Relaxed structures: SnSi5C2Ge4

In SnSi5C2Ge4, every Sn atom was replaced by Zr, Ta or Pb. Each began in the structure of SnSi5C2Ge4, and the atoms and the lattice relaxed within its symmetry.

PbSi5C2Ge4 (Pm), held on the lattice of SnSi5C2Ge4, relaxed in PBEsol (VASP):
{"group": "Pm", "cell": {"a": 7.395, "b": 3.054, "c": 9.377, "beta": 94.26}, "sites": [["C", "1a", 0.3178, 0, 0.8929], ["C", "1b", 0.9609, 0.5, 0.8515], ["Ge", "1a", 0.0701, 0, 0.1912], ["Ge", "1a", 0.6095, 0, 0.6188], ["Ge", "1b", 0.0366, 0.5, 0.6275], ["Ge", "1b", 0.4743, 0.5, 0.211], ["Pb", "1a", 0.7654, 0, 0.3466], ["Si", "1a", 0.0706, 0, 0.9304], ["Si", "1a", 0.3043, 0, 0.6903], ["Si", "1b", 0.2316, 0.5, 0.3678], ["Si", "1b", 0.449, 0.5, 0.9548], ["Si", "1b", 0.7098, 0.5, 0.8171]]}
